Crystal record: Hf2Ta2CN3 (P-3m1)

The starting structure is that of HfN (P6_3/mmc), with 1/2 of the Hf replaced by Ta and 1/4 of the N replaced by C in one ordered arrangement.

We optimised the atoms and lattice with plane-wave r2SCAN in our DFT code, keeping the symmetry. For comparison we relaxed it with PBEsol (our DFT code) and the machine-learned potential PET-OMat-S.

Computing times, on virtual CPUs of a shared AMD EPYC server
Method | k-points | One run
r2SCAN (our DFT code) | 15×15×4 | 58 s on 1 CPU
r2SCAN (VASP) | 15×15×4 | not given
PBEsol (our DFT code) | 15×15×4 | 37 s on 1 CPU
r2SCAN+D3(BJ) (our DFT code) | 15×15×4 | 33 s on 1 CPU
HSE06 (our DFT code) | 14×14×4 | 38 s on 8 CPUs
HISS (our DFT code) | 14×14×4 | 47 s on 8 CPUs
PET-OMat-S | n/a | under 1 s on 1 CPU
One run is the wall time to compute the 8-atom cell from scratch, at fixed geometry with those k-points, plus any analysis of its bands, orbitals and charges, which differs between methods.

The formation energy's elemental references include diamond-cubic C. The density of states is a broadened average over interpolated bands, and can be 20% or more from the value at the Fermi level itself.

Property | Method and value
Formation energy (eV/atom) | r2SCAN gives −1.402, PBEsol gives −1.391, PET-OMat-S gives −1.316
Volume per atom (Å³) | r2SCAN gives 11.19, PBEsol gives 11.01, PET-OMat-S gives 11.29
Bulk modulus (GPa) | PBEsol gives 313, PET-OMat-S gives 281
Density of states at E_F (states/eV per atom) | r2SCAN gives 0.30, PBEsol gives 0.32
Shear modulus (GPa) | PBEsol gives 170, PET-OMat-S gives 143
Debye temperature from elasticity (K) | PBEsol gives 509, PET-OMat-S gives 469
Highest phonon at Γ (cm⁻¹) | PBEsol gives 723, PET-OMat-S gives 702

It has no band gap in r2SCAN, and the states at the Fermi level are mainly Ta d and Hf d. It has none in HSE06 or HISS either.

At 0 K, PBEsol finds no imaginary vibration at the zone centre.

The crystal is trigonal (P-3m1). Its primitive cell in extended XYZ format, in Å:
8
Lattice="3.0774 0 0 -1.5387 2.6651 0 0 0 10.9111" pbc="T T T"
C 0 0 0
N 0 0 2.713
N 0 0 5.456
N 0 0 8.199
Hf 1.539 0.888 4.095
Hf 0 1.777 6.816
Ta 0 1.777 1.333
Ta 1.539 0.888 9.578